Relaxed structures from a DFT study of Zn on Nb's site in LiNbO3 (R3c)

They can include metastable forms and reference structures, such as a clean host or a free molecule. Learned potentials proposed many of the starting structures, and made any amorphous part.

A periodic cell (Li38Nb37O114Zn, charge -5), relaxed in r2SCAN:
190
Lattice="7.7065 10.3818 4.6279 12.8441 -1.4831 -4.6279 -5.1376 11.8649 -4.6279" pbc="T T T"
Li 7.708 10.377 -9.078
O 8.413 8.918 -7.683
O 6.098 10.499 -7.702
O 8.624 11.713 -7.694
Li 5.249 8.915 -6.924
Li 10.219 8.963 -6.916
Li 7.681 13.244 -6.917
Nb 10.254 5.954 -6.273
Nb 2.567 10.382 -6.271
Zn 7.714 10.369 -6.255
Nb 10.253 14.825 -6.276
O 12.168 2.992 -5.367
O 9.271 4.546 -5.356
O 6.79 5.748 -5.369
O 4.406 7.442 -5.355
O 1.586 9.015 -5.366
O 11.906 8.989 -5.363
O 1.878 11.921 -5.371
O 12.177 11.894 -5.381
O 4.148 13.473 -5.377
O 11.95 14.62 -5.354
O 9.597 16.366 -5.372
O 11.856 17.919 -5.382
O 11.92 5.705 -5.333
O 9.585 7.442 -5.33
O 6.638 8.94 -5.333
O -0.935 10.168 -5.327
O 4.217 10.215 -5.337
O 9.491 10.163 -5.323
O 7.015 12.009 -5.326
O 9.318 13.468 -5.319
O 6.78 14.689 -5.306
Li 7.694 7.424 -4.671
Li 10.281 11.846 -4.674
Li 5.161 11.867 -4.684
Li 10.294 2.969 -4.613
Li 2.586 7.449 -4.604
Li 12.801 7.396 -4.614
Li -0.011 11.847 -4.623
Li 7.732 16.28 -4.605
Li 12.839 16.32 -4.626
Nb 7.721 4.445 -3.964
Nb 12.908 4.464 -3.987
Nb -0.004 8.873 -3.984
Nb 5.276 8.918 -4.012
Nb 10.206 9.009 -4
Nb 7.669 13.233 -4.037
Nb 2.593 13.338 -3.958
Nb 12.849 13.355 -3.961
Nb 10.262 17.829 -3.971
Nb 10.296 -0.021 -3.907
Nb -2.591 13.339 -3.908
Nb 15.448 17.823 -3.925
O 8.587 -0.166 -3.058
O 3.566 3.067 -3.057
O 6.027 4.265 -3.063
O 8.395 5.984 -3.055
O 11.316 7.547 -3.071
O 3.465 8.665 -3.067
O 0.696 10.426 -3.079
O 16.114 10.437 -3.053
O -1.56 11.97 -3.056
O 3.559 11.971 -3.052
O 13.847 11.972 -3.062
O 0.91 13.171 -3.068
O 16.3 13.185 -3.054
O -1.858 14.891 -3.059
O 3.271 14.88 -3.059
O 8.368 14.917 -3.059
O 13.536 14.871 -3.059
O 0.997 16.417 -3.057
O 11.255 16.438 -3.077
O 3.457 17.619 -3.059
O 8.604 17.637 -3.06
O 13.726 17.588 -3.05
O 10.981 19.342 -3.059
O 5.852 1.544 -3.048
O 10.966 1.543 -3.041
O 8.684 3.08 -3.045
O 13.844 3.054 -3.04
O 11.201 4.24 -3.041
O 3.266 5.943 -3.029
O 13.558 5.977 -3.048
O 0.985 7.511 -3.039
O 6.121 7.509 -3.006
O -1.66 8.692 -3.014
O 8.591 8.721 -3.027
O 13.77 8.741 -3.036
O 5.831 10.438 -3.016
O 11.002 10.433 -3.001
O 8.699 11.955 -2.998
O 6.035 13.161 -2.972
O 11.196 13.152 -3.026
O 6.102 16.441 -3.036
O 16.397 16.395 -3.031
Li 10.301 5.952 -2.379
Li 2.601 10.348 -2.368
Li 10.258 14.823 -2.373
Li 7.731 1.488 -2.316
Li 0.026 5.93 -2.303
Li 5.147 5.917 -2.31
Li 15.413 5.951 -2.294
Li 7.704 10.378 -2.295
Li 12.86 10.39 -2.303
Li 0.005 14.812 -2.321
Li 5.144 14.824 -2.308
Li 15.403 14.833 -2.307
Li 7.695 19.26 -2.301
Nb 12.779 7.426 -1.674
Nb 2.603 7.472 -1.686
Nb 10.254 11.872 -1.654
Nb 7.75 16.235 -1.667
Nb 0.018 2.948 -1.622
Nb 5.154 2.964 -1.622
Nb 10.298 3.008 -1.648
Nb 7.708 7.4 -1.629
Nb 17.993 7.445 -1.625
Nb 0.019 11.829 -1.639
Nb 5.138 11.892 -1.634
Nb 15.421 11.855 -1.633
Nb 2.569 16.309 -1.628
Nb 12.823 16.34 -1.643
Nb 5.102 20.773 -1.637
O 4.166 1.598 -0.758
O 1.7 2.791 -0.751
O 9.571 4.529 -0.75
O 1.582 6.05 -0.751
O 14.509 7.225 -0.762
O 1.702 11.689 -0.755
O 17.093 11.704 -0.753
O 11.841 14.934 -0.759
O 1.873 17.827 -0.752
O 7.052 17.834 -0.761
O 1.878 0.06 -0.728
O 6.826 2.802 -0.738
O 4.46 4.503 -0.74
O 6.735 6.031 -0.725
O 11.854 6.041 -0.735
O 4.248 7.22 -0.714
O 9.392 7.249 -0.742
O 1.872 8.95 -0.725
O 7.022 8.938 -0.726
O 12.164 8.948 -0.716
O 17.279 8.971 -0.75
O 4.145 10.486 -0.742
O 9.29 10.48 -0.702
O 14.429 10.494 -0.735
O 19.565 10.495 -0.738
O 6.788 11.669 -0.689
O 11.931 11.663 -0.68
O 4.427 13.406 -0.718
O 9.578 13.406 -0.74
O 14.716 13.392 -0.741
O 1.599 14.929 -0.743
O 6.715 14.939 -0.727
O 4.256 16.132 -0.742
O 9.398 16.145 -0.725
O 4.135 19.363 -0.73
O 1.662 20.577 -0.703
Li 7.715 4.443 0.011
Li 2.582 4.458 -0.018
Li 5.143 8.902 -0.003
Li 10.282 8.893 0.012
Li 15.393 8.893 -0.018
Li 2.563 13.339 0.01
Li 7.709 13.341 0.004
Li 12.844 13.345 -0.012
Li 5.163 17.782 -0.022
Nb 5.144 5.943 0.692
Nb 10.277 5.926 0.684
Nb 2.587 10.374 0.671
Nb 7.736 10.381 0.667
Nb 12.847 10.404 0.682
Nb 5.138 14.826 0.698
Nb 10.292 14.814 0.681
O 3.484 5.759 1.593
O 5.843 7.463 1.585
O 10.955 7.468 1.571
O 3.571 9.01 1.571
O 8.687 8.988 1.605
O 13.831 9.005 1.58
O 6.045 10.178 1.603
O 11.192 10.185 1.625
O 8.409 11.91 1.584
O 6.13 13.455 1.574
O 8.603 14.637 1.564
O 5.838 16.349 1.578
Li 7.71 7.397 2.347
Li 5.146 11.855 2.33
Li 10.296 11.857 2.341

A periodic cell (Li38Nb37O114Zn, charge -4, atomic moments summing to 0.9 μB), relaxed in r2SCAN:
190
Lattice="7.7065 10.3818 4.6279 12.8441 -1.4831 -4.6279 -5.1376 11.8649 -4.6279" pbc="T T T"
Li 7.709 10.377 -9.064
O 8.409 8.918 -7.681
O 6.094 10.504 -7.69
O 8.623 11.713 -7.687
Li 5.245 8.913 -6.907
Li 10.212 8.971 -6.902
Li 7.675 13.241 -6.901
Nb 2.572 10.381 -6.252
Nb 10.271 14.821 -6.251
Nb 10.265 5.94 -6.246
Zn 7.711 10.374 -6.237
O 12.171 3.008 -5.369
O 9.278 4.55 -5.364
O 11.941 5.73 -5.357
O 6.797 5.751 -5.373
O 4.407 7.439 -5.352
O 1.575 9.018 -5.372
O 11.906 8.99 -5.352
O 1.878 11.927 -5.37
O 12.174 11.9 -5.374
O 4.153 13.482 -5.374
O 11.966 14.641 -5.366
O 9.601 16.369 -5.372
O 11.856 17.926 -5.379
O 9.591 7.433 -5.321
O 6.626 8.952 -5.325
O -0.914 10.18 -5.35
O 4.212 10.221 -5.329
O 9.486 10.153 -5.32
O 7.018 12.022 -5.326
O 9.318 13.482 -5.318
O 6.798 14.704 -5.33
Li 7.689 7.435 -4.667
Li 10.268 11.834 -4.662
Li 5.17 11.869 -4.671
Li 10.289 2.963 -4.611
Li 2.579 7.439 -4.6
Li 12.816 7.402 -4.6
Li -0.01 11.849 -4.619
Li 7.729 16.29 -4.6
Li 12.844 16.321 -4.619
Nb 12.898 4.453 -3.961
Nb -0.018 8.863 -3.963
Nb 5.272 8.906 -3.994
Nb 10.207 9.007 -3.989
Nb 7.658 13.228 -4.007
Nb 10.258 17.83 -3.961
Nb 10.289 -0.025 -3.897
Nb 7.708 4.452 -3.944
Nb -2.593 13.343 -3.899
Nb 2.582 13.34 -3.943
Nb 12.841 13.344 -3.941
Nb 15.441 17.816 -3.903
O 8.579 -0.167 -3.054
O 3.568 3.072 -3.055
O 8.687 3.09 -3.055
O 6.026 4.274 -3.06
O 11.194 4.262 -3.058
O 13.552 5.982 -3.053
O 0.982 7.518 -3.051
O 11.318 7.549 -3.059
O 3.453 8.666 -3.062
O 0.684 10.42 -3.071
O 16.108 10.444 -3.054
O 13.84 11.975 -3.061
O 0.905 13.172 -3.063
O 16.295 13.182 -3.055
O -1.862 14.898 -3.053
O 3.264 14.883 -3.057
O 8.357 14.92 -3.054
O 13.531 14.872 -3.059
O 0.992 16.418 -3.055
O 11.256 16.444 -3.072
O 3.451 17.616 -3.059
O 8.597 17.636 -3.06
O 10.971 19.347 -3.053
O 5.845 1.548 -3.048
O 10.958 1.553 -3.047
O 13.848 3.067 -3.045
O 3.261 5.949 -3.028
O 8.396 5.982 -3.045
O 6.123 7.503 -3.001
O -1.68 8.703 -3.033
O 8.592 8.718 -3.019
O 13.767 8.742 -3.03
O 5.825 10.44 -3.014
O 10.997 10.444 -2.999
O -1.559 11.976 -3.05
O 3.552 11.977 -3.047
O 8.704 11.963 -3.004
O 6.012 13.172 -2.985
O 11.182 13.171 -3.034
O 6.097 16.442 -3.029
O 16.407 16.398 -3.035
O 13.726 17.593 -3.049
Li 10.297 5.956 -2.356
Li 2.591 10.348 -2.353
Li 10.246 14.827 -2.353
Li 7.723 1.49 -2.31
Li 0.022 5.928 -2.299
Li 5.143 5.922 -2.298
Li 15.411 5.947 -2.298
Li 7.707 10.378 -2.293
Li 12.853 10.389 -2.289
Li 0.005 14.815 -2.312
Li 5.136 14.823 -2.299
Li 15.402 14.83 -2.306
Li 7.697 19.267 -2.3
Nb 12.773 7.423 -1.66
Nb 2.613 7.474 -1.668
Nb 7.743 16.238 -1.661
Nb 0.014 2.95 -1.612
Nb 5.147 2.959 -1.613
Nb 10.302 2.993 -1.631
Nb 7.706 7.405 -1.615
Nb 17.998 7.44 -1.614
Nb 0.009 11.828 -1.629
Nb 5.141 11.88 -1.617
Nb 10.262 11.866 -1.631
Nb 15.423 11.861 -1.617
Nb 2.569 16.31 -1.615
Nb 12.82 16.33 -1.632
Nb 5.108 20.761 -1.618
O 4.168 1.598 -0.753
O 9.577 4.526 -0.751
O 14.505 7.225 -0.757
O 1.697 11.689 -0.751
O 17.092 11.705 -0.755
O 11.846 14.933 -0.751
O 1.873 17.832 -0.75
O 7.047 17.835 -0.753
O 1.887 0.06 -0.726
O 1.699 2.793 -0.746
O 6.827 2.801 -0.742
O 4.461 4.509 -0.74
O 6.732 6.034 -0.721
O 11.851 6.038 -0.73
O 1.58 6.068 -0.749
O 4.255 7.232 -0.72
O 9.39 7.247 -0.736
O 7.024 8.943 -0.716
O 1.875 8.958 -0.728
O 12.162 8.955 -0.713
O 17.282 8.971 -0.747
O 4.146 10.491 -0.739
O 9.286 10.488 -0.695
O 14.424 10.501 -0.737
O 19.562 10.503 -0.725
O 6.797 11.682 -0.696
O 11.95 11.677 -0.696
O 4.431 13.404 -0.716
O 9.582 13.405 -0.733
O 14.717 13.399 -0.74
O 1.591 14.932 -0.745
O 6.711 14.94 -0.72
O 4.254 16.13 -0.739
O 9.399 16.14 -0.728
O 4.139 19.364 -0.729
O 1.67 20.577 -0.71
Li 7.715 4.442 0.01
Li 2.583 4.463 -0.011
Li 5.143 8.903 0.01
Li 10.278 8.896 0.023
Li 15.392 8.896 -0.01
Li 2.563 13.342 0.01
Li 7.709 13.342 0.011
Li 12.843 13.344 -0.001
Li 5.154 17.775 -0.006
Nb 5.141 5.934 0.705
Nb 10.274 5.926 0.693
Nb 2.579 10.379 0.688
Nb 7.732 10.379 0.686
Nb 12.839 10.397 0.701
Nb 5.14 14.825 0.706
Nb 10.284 14.819 0.69
O 3.47 5.768 1.578
O 5.838 7.464 1.585
O 10.954 7.473 1.573
O 3.569 9.016 1.569
O 8.69 8.991 1.611
O 13.825 9.013 1.575
O 6.034 10.19 1.6
O 11.175 10.201 1.609
O 8.405 11.917 1.589
O 6.127 13.456 1.585
O 8.6 14.641 1.57
O 5.837 16.353 1.578
Li 5.138 11.858 2.332
Li 10.291 11.864 2.342
Li 7.708 7.395 2.35

A periodic cell (Li16Nb15O48Zn, charge +3), relaxed in r2SCAN:
80
Lattice="-5.1376 -8.8986 0 -10.2753 0 0 -5.1376 -2.9662 -9.2559" pbc="T T T"
Li -12.79 -7.422 -9.167
Li -10.175 -2.983 -9.223
Nb -17.712 -10.303 -8.73
Nb -15.428 -6.067 -8.665
Nb -10.303 -5.87 -8.565
Nb -12.812 -10.454 -8.424
O -14.6 -4.411 -8.052
O -14.424 -7.312 -7.653
O -9.199 -7.169 -7.68
O -14.542 -10.56 -7.618
O -12.164 -8.869 -7.567
O -17.305 -8.785 -7.646
O -11.947 -6.156 -7.646
O -9.699 -4.33 -7.643
O -11.936 -2.788 -7.609
O -6.704 -5.915 -7.543
O -6.785 -2.913 -7.514
O -9.354 -10.411 -7.41
Li -10.302 -8.623 -7.079
Li -12.833 -4.451 -7.103
Li -15.413 -8.895 -6.876
Li -7.963 -4.431 -6.878
Zn -5.443 -3.995 -6.665
Nb -12.888 -7.41 -6.221
Nb -7.687 -7.332 -6.223
Nb -10.344 -2.908 -6.188
O -9.333 -10.768 -6.09
O -14.067 -3.137 -5.856
O -13.561 -5.801 -5.371
O -16.15 -10.263 -5.324
O -13.868 -8.746 -5.315
O -8.724 -8.653 -5.295
O -11.182 -7.674 -5.329
O -16.307 -7.543 -5.321
O -8.449 -5.843 -5.325
O -11.401 -4.274 -5.34
O -8.69 -3.16 -5.284
O -6.147 -4.484 -5.082
Li -10.299 -5.823 -4.771
Li -7.663 -10.216 -4.484
Li -15.362 -5.972 -4.477
Li -7.943 -1.495 -4.487
Nb -15.461 -8.837 -3.891
Nb -7.632 -4.448 -3.912
Nb -10.217 -8.725 -3.827
Nb -12.821 -4.583 -3.834
O -4.19 -1.363 -3.158
O -11.937 -9.116 -3.112
O -12.268 -2.898 -3.139
O -6.862 -9.058 -3.029
O -14.771 -7.317 -2.996
O -11.867 -5.893 -2.961
O -4.249 -4.665 -2.995
O -9.46 -4.617 -3.016
O -7.06 -2.86 -3.034
O -9.306 -1.297 -3.019
O -9.514 -7.325 -2.888
O -6.808 -5.822 -2.865
Li -10.347 -2.861 -2.462
Li -12.905 -7.485 -2.382
Li -5.133 -2.969 -2.395
Li -7.655 -7.46 -2.146
Nb -10.106 -5.782 -1.622
Nb -7.709 -1.47 -1.609
Nb -2.61 -1.486 -1.623
Nb -5.202 -5.934 -1.535
O -13.48 -8.778 -0.751
O -8.694 -2.897 -0.781
O -3.626 -2.831 -0.756
O -11.206 -1.744 -0.831
O -8.357 -8.834 -0.693
O -11.15 -7.302 -0.701
O -11.089 -4.428 -0.689
O -5.84 -4.389 -0.669
O -6.048 -1.618 -0.707
O -6.109 -7.327 -0.596
O -13.802 -6.139 -0.593
O -8.586 -6.073 -0.611
Li -10.231 -0.118 -0.164
Li -2.722 -4.438 -0.007

A periodic cell (Li16Nb15O48Zn, charge +3), relaxed in r2SCAN:
80
Lattice="-5.1376 -8.8986 0 -10.2753 0 0 -5.1376 -2.9662 -9.2559" pbc="T T T"
Li -12.789 -7.421 -9.195
Li -7.762 -7.406 -9.231
Nb -17.677 -10.333 -8.751
Nb -15.369 -5.934 -8.567
Nb -10.284 -5.928 -8.565
Nb -12.882 -10.404 -8.496
O -9.222 -7.237 -7.667
O -14.656 -4.379 -7.728
O -9.706 -4.359 -7.658
O -6.847 -2.955 -7.735
O -14.578 -10.574 -7.643
O -9.373 -10.267 -7.594
O -12.195 -8.887 -7.579
O -17.281 -8.827 -7.64
O -14.423 -7.292 -7.618
O -11.933 -6.195 -7.644
O -6.777 -6.036 -7.618
O -11.991 -2.809 -7.576
Li -12.802 -4.522 -7.058
Li -10.398 -8.583 -7.019
Li -7.923 -4.466 -6.968
Li -15.398 -8.912 -6.874
Zn -5.545 -3.533 -6.511
O -9.18 -10.564 -6.291
Nb -7.61 -7.323 -6.27
Nb -12.888 -7.418 -6.203
Nb -10.33 -2.943 -6.199
O -10.391 -10.661 -5.647
O -16.106 -10.295 -5.315
O -13.84 -8.782 -5.309
O -8.642 -8.729 -5.306
O -11.168 -7.706 -5.344
O -16.273 -7.583 -5.321
O -8.448 -5.912 -5.33
O -13.518 -5.809 -5.339
O -11.425 -4.281 -5.337
O -8.66 -3.197 -5.333
O -6.173 -4.582 -5.159
Li -10.28 -5.908 -4.742
Li -15.343 -5.973 -4.523
Li -7.912 -1.53 -4.489
Li -7.589 -10.247 -4.441
Nb -15.421 -8.87 -3.883
Nb -10.212 -8.828 -3.852
Nb -7.602 -4.493 -3.924
Nb -12.771 -4.628 -3.784
O -11.923 -9.161 -3.109
O -12.221 -2.932 -3.109
O -7.043 -2.903 -3.052
O -4.119 -1.392 -3.094
O -6.81 -9.089 -3.013
O -9.529 -7.387 -2.958
O -14.728 -7.334 -3.012
O -9.449 -4.668 -3.048
O -4.236 -4.649 -3.039
O -9.274 -1.342 -3.015
O -11.849 -5.957 -2.923
O -6.774 -5.855 -2.884
Li -12.881 -7.54 -2.384
Li -5.124 -2.988 -2.368
Li -10.304 -2.908 -2.407
Li -7.657 -7.479 -2.203
Nb -5.163 -5.96 -1.551
Nb -10.123 -5.78 -1.625
Nb -7.704 -1.508 -1.597
Nb -2.579 -1.508 -1.596
O -11.159 -1.732 -0.765
O -13.483 -8.828 -0.717
O -8.377 -8.846 -0.744
O -11.113 -7.353 -0.718
O -13.735 -6.149 -0.651
O -8.552 -6.093 -0.666
O -10.99 -4.436 -0.652
O -5.814 -4.402 -0.694
O -8.683 -2.887 -0.722
O -3.571 -2.857 -0.719
O -6.026 -1.668 -0.727
O -6.089 -7.318 -0.626
Li -10.283 -0.077 -0.07
Li -5.036 -0.085 0

A periodic cell (Li16Nb15O48Zn, charge +3), relaxed in HSE06:
80
Lattice="-5.1376 -8.8986 0 -10.2753 0 0 -5.1376 -2.9662 -9.2559" pbc="T T T"
Li -10.298 -2.983 -9.25
Li -12.802 -7.389 -9.239
Nb -12.902 -10.375 -8.497
Nb -17.959 -10.301 -8.53
Nb -15.38 -5.986 -8.531
Nb -10.284 -5.908 -8.545
O -14.518 -4.594 -7.73
O -14.559 -10.573 -7.628
O -9.307 -10.275 -7.643
O -12.186 -8.914 -7.587
O -17.302 -8.777 -7.642
O -14.387 -7.311 -7.637
O -9.216 -7.148 -7.629
O -11.883 -6.229 -7.628
O -6.724 -6.07 -7.596
O -9.745 -4.376 -7.624
Zn -5.108 -2.971 -7.588
O -6.956 -2.861 -7.591
O -11.933 -2.76 -7.604
Li -12.736 -4.543 -7.054
Li -7.859 -4.481 -7.062
Li -15.42 -8.879 -6.971
Li -10.244 -8.713 -7.05
Nb -12.873 -7.457 -6.222
Nb -7.658 -7.38 -6.238
Nb -10.332 -2.902 -6.228
O -8.251 -5.783 -5.351
O -11.41 -4.243 -5.353
O -4.067 -2.948 -5.436
O -16.127 -10.312 -5.322
O -13.857 -8.761 -5.318
O -8.738 -8.639 -5.317
O -11.192 -7.733 -5.339
O -16.323 -7.583 -5.316
O -13.443 -5.901 -5.31
O -5.897 -4.005 -5.339
O -8.728 -3.186 -5.298
Li -10.26 -5.907 -5.098
O -5.072 -3.272 -4.755
Li -7.715 -10.207 -4.486
Li -15.262 -6.107 -4.453
Li -7.943 -1.507 -4.449
Nb -15.445 -8.891 -3.955
Nb -10.196 -8.686 -3.807
Nb -12.692 -4.602 -3.81
Nb -7.887 -4.451 -3.824
O -11.857 -9.13 -3.085
O -4.172 -4.721 -3.089
O -12.266 -2.963 -3.053
O -7.122 -2.879 -3.11
O -4.135 -1.27 -3.103
O -6.764 -9.116 -2.989
O -14.836 -7.406 -2.976
O -6.71 -5.671 -3.044
O -9.309 -1.25 -2.979
O -9.528 -7.282 -2.913
O -11.802 -5.884 -2.938
O -9.448 -4.614 -2.94
Li -12.89 -7.493 -2.261
Li -10.327 -2.893 -2.259
Li -5.143 -2.913 -2.269
Li -7.62 -7.387 -2.242
Nb -5.143 -5.892 -1.57
Nb -7.696 -1.494 -1.588
Nb -2.602 -1.467 -1.575
Nb -10.257 -5.916 -1.462
Li -15.407 -8.888 -1.161
O -8.699 -2.825 -0.774
O -13.468 -8.84 -0.74
O -8.375 -8.843 -0.721
O -11.249 -7.257 -0.658
O -6.143 -7.234 -0.716
O -13.766 -6.104 -0.739
O -10.962 -4.397 -0.676
O -5.777 -4.379 -0.708
O -3.6 -2.786 -0.718
O -11.224 -1.682 -0.731
O -6.066 -1.694 -0.707
O -8.616 -6.082 -0.636
Li -2.605 -4.404 -0.007

A periodic cell (Li16Nb15O48Zn, charge +2, net moment 1 μB), relaxed in HSE06:
80
Lattice="-5.1376 -8.8986 0 -10.2753 0 0 -5.1376 -2.9662 -9.2559" pbc="T T T"
Li -17.96 -7.408 -9.253
Li -10.291 -2.992 -9.248
Nb -12.89 -10.387 -8.55
Nb -10.241 -5.938 -8.551
Nb -17.982 -10.353 -8.527
Nb -15.349 -5.962 -8.542
O -7.001 -2.954 -7.779
O -14.548 -10.585 -7.662
O -17.297 -8.816 -7.653
O -14.361 -7.316 -7.661
O -11.868 -6.249 -7.658
O -14.538 -4.575 -7.67
O -9.292 -10.396 -7.621
O -12.167 -8.957 -7.594
O -9.204 -7.197 -7.635
O -6.701 -6.101 -7.622
O -9.71 -4.409 -7.631
O -11.89 -2.79 -7.619
Zn -5.217 -3.006 -7.303
Li -12.695 -4.566 -7.071
Li -15.397 -8.9 -6.994
Li -10.221 -8.792 -7.016
Li -7.839 -4.506 -7.013
Nb -12.843 -7.459 -6.253
Nb -7.624 -7.418 -6.25
Nb -10.307 -2.911 -6.242
O -11.172 -7.751 -5.354
O -8.214 -5.802 -5.374
O -11.409 -4.235 -5.366
O -16.068 -10.32 -5.328
O -13.82 -8.76 -5.332
O -8.675 -8.664 -5.32
O -16.29 -7.596 -5.325
O -13.408 -5.901 -5.337
O -5.825 -3.939 -5.283
O -8.696 -3.206 -5.32
O -5.728 -1.749 -5.217
Li -10.221 -5.959 -4.87
O -5.248 -2.892 -4.732
Li -15.329 -5.915 -4.575
Li -7.805 -1.525 -4.552
Li -7.598 -10.179 -4.463
Nb -15.369 -8.875 -3.941
Nb -10.204 -8.794 -3.853
Nb -7.837 -4.465 -3.857
Nb -12.712 -4.62 -3.829
O -6.689 -5.705 -3.066
O -4.163 -4.705 -3.089
O -12.259 -2.964 -3.103
O -4.07 -1.291 -3.073
O -11.841 -9.139 -3.033
O -6.702 -9.116 -2.99
O -14.757 -7.403 -2.975
O -9.561 -7.33 -2.985
O -11.804 -5.898 -2.954
O -9.426 -4.652 -3
O -7.128 -2.923 -3.041
O -9.268 -1.272 -2.988
Li -12.837 -7.507 -2.252
Li -7.628 -7.409 -2.309
Li -5.102 -2.982 -2.339
Li -10.306 -2.922 -2.301
Nb -5.114 -5.909 -1.594
Nb -7.67 -1.515 -1.585
Nb -2.588 -1.481 -1.586
Nb -10.252 -5.954 -1.5
Li -15.402 -8.908 -1.04
O -8.39 -8.854 -0.784
O -6.138 -7.236 -0.754
O -11.19 -1.728 -0.759
O -13.452 -8.852 -0.735
O -11.233 -7.279 -0.674
O -13.751 -6.125 -0.721
O -8.595 -6.112 -0.693
O -10.92 -4.435 -0.69
O -5.752 -4.397 -0.724
O -8.681 -2.836 -0.744
O -3.56 -2.813 -0.712
O -6.046 -1.706 -0.699
Li -7.655 -4.439 -0.013

A periodic cell (Li16Nb15O48Zn, charge +1), relaxed in HSE06:
80
Lattice="-5.1376 -8.8986 0 -10.2753 0 0 -5.1376 -2.9662 -9.2559" pbc="T T T"
Nb -12.871 -10.39 -8.56
Nb -10.235 -5.944 -8.568
Nb -17.983 -10.356 -8.536
Nb -15.358 -5.925 -8.543
O -6.896 -2.942 -7.855
O -14.524 -10.597 -7.669
O -9.314 -10.455 -7.685
O -17.297 -8.823 -7.66
O -14.368 -7.283 -7.66
O -9.217 -7.211 -7.651
O -11.873 -6.234 -7.679
O -14.627 -4.482 -7.697
O -12.174 -8.946 -7.597
O -6.719 -6.112 -7.647
O -9.694 -4.414 -7.649
O -11.883 -2.793 -7.634
Li -12.734 -4.55 -7.116
Li -15.393 -8.897 -6.973
Li -10.209 -8.836 -6.996
Li -7.8 -4.481 -7.031
Zn -5.253 -2.95 -6.895
Nb -12.845 -7.446 -6.26
Nb -7.626 -7.422 -6.251
Nb -10.298 -2.92 -6.243
O -11.185 -7.737 -5.362
O -13.425 -5.869 -5.365
O -8.204 -5.814 -5.381
O -11.407 -4.23 -5.375
O -16.054 -10.317 -5.342
O -13.823 -8.742 -5.344
O -8.68 -8.681 -5.346
O -16.296 -7.607 -5.334
O -8.696 -3.204 -5.333
O -5.957 -4.012 -5.167
O -5.739 -1.718 -5.185
Li -10.179 -5.97 -4.748
Li -15.354 -5.893 -4.605
O -5.177 -2.947 -4.642
Li -7.719 -1.546 -4.591
Li -7.598 -10.17 -4.492
Nb -15.359 -8.883 -3.907
Nb -10.241 -8.843 -3.884
Nb -12.723 -4.613 -3.851
Nb -7.766 -4.462 -3.874
O -4.152 -4.725 -3.076
O -12.264 -2.96 -3.121
O -4.073 -1.281 -3.066
O -11.86 -9.12 -3.008
O -6.726 -9.119 -3.032
O -14.741 -7.382 -3.014
O -9.584 -7.354 -3.024
O -11.806 -5.886 -2.98
O -6.692 -5.736 -3.039
O -9.402 -4.675 -3.035
O -7.144 -2.932 -2.998
O -9.252 -1.3 -3.022
Li -5.123 -2.986 -2.511
Li -7.641 -7.427 -2.331
Li -10.285 -2.943 -2.318
Li -12.836 -7.493 -2.245
Nb -5.109 -5.924 -1.6
Nb -7.683 -1.498 -1.583
Nb -2.579 -1.483 -1.605
Nb -10.234 -5.95 -1.535
O -8.379 -8.857 -0.795
O -6.13 -7.239 -0.75
O -11.19 -1.739 -0.771
O -13.461 -8.845 -0.731
O -11.23 -7.268 -0.696
O -13.739 -6.129 -0.733
O -8.584 -6.121 -0.707
O -10.902 -4.436 -0.712
O -5.745 -4.41 -0.731
O -8.688 -2.82 -0.728
O -3.551 -2.807 -0.72
O -6.061 -1.697 -0.698
Li -15.428 -8.911 -0.37
Li -12.806 -4.442 -0.007
Li -7.658 -4.429 -0.026
Li -5.15 -0.02 -0.008

A periodic cell (Li16Nb15O48Zn, net moment 1 μB), relaxed in HSE06:
80
Lattice="-5.1376 -8.8986 0 -10.2753 0 0 -5.1376 -2.9662 -9.2559" pbc="T T T"
Li -17.972 -7.425 -9.255
Nb -18.017 -10.362 -8.579
Nb -15.389 -5.973 -8.557
Nb -12.871 -10.389 -8.517
Nb -10.255 -5.919 -8.549
O -9.363 -10.579 -7.806
O -14.603 -4.517 -7.763
O -14.538 -10.563 -7.65
O -17.364 -8.847 -7.663
O -14.391 -7.298 -7.663
O -9.258 -7.248 -7.681
O -11.891 -6.206 -7.665
O -6.877 -2.881 -7.725
O -11.86 -2.793 -7.703
O -12.172 -8.912 -7.589
O -6.742 -6.146 -7.638
O -9.689 -4.416 -7.622
Li -10.208 -8.893 -7.142
Li -12.756 -4.511 -7.106
Li -15.447 -8.883 -6.963
Li -7.769 -4.486 -6.914
Zn -5.339 -3.306 -6.659
Nb -10.341 -2.893 -6.256
Nb -12.844 -7.43 -6.229
Nb -7.706 -7.407 -6.241
O -13.47 -5.867 -5.366
O -8.438 -5.942 -5.368
O -11.506 -4.157 -5.389
O -16.087 -10.289 -5.346
O -13.857 -8.726 -5.333
O -8.722 -8.719 -5.334
O -11.219 -7.73 -5.327
O -16.362 -7.613 -5.324
O -6.308 -4.421 -5.333
O -8.769 -3.186 -5.318
O -3.951 -2.527 -5.157
O -5.1 -1.899 -5.11
Li -5.147 -5.879 -4.683
Li -10.242 -5.859 -4.617
Li -7.612 -10.229 -4.509
Li -7.936 -1.524 -4.497
Nb -7.612 -4.486 -3.997
Nb -15.408 -8.852 -3.903
Nb -10.175 -8.829 -3.861
Nb -12.795 -4.534 -3.855
O -11.865 -9.21 -3.145
O -9.403 -4.734 -3.071
O -4.232 -4.631 -3.103
O -7.094 -2.931 -3.066
O -6.754 -9.105 -3.009
O -14.752 -7.358 -3.027
O -9.57 -7.366 -2.974
O -11.852 -5.824 -3.031
O -6.719 -5.791 -2.984
O -12.24 -2.945 -3.032
O -9.283 -1.305 -3.049
O -4.099 -1.238 -2.906
Li -10.244 -2.995 -2.404
Li -5.133 -2.947 -2.371
Li -12.796 -7.469 -2.273
Li -7.652 -7.412 -2.26
Nb -10.191 -5.869 -1.588
Nb -5.153 -5.92 -1.608
Nb -7.69 -1.526 -1.624
Nb -2.553 -1.468 -1.55
O -13.432 -8.856 -0.806
O -11.254 -7.211 -0.783
O -13.764 -6.112 -0.761
O -8.679 -2.843 -0.766
O -8.348 -8.826 -0.72
O -6.133 -7.22 -0.702
O -8.601 -6.099 -0.671
O -10.927 -4.382 -0.731
O -5.757 -4.393 -0.731
O -3.54 -2.79 -0.674
O -11.178 -1.683 -0.704
O -6.061 -1.706 -0.721
Li -15.355 -8.874 -0.097
Li -10.327 -8.849 -0.057
Li -7.655 -4.436 -0.004
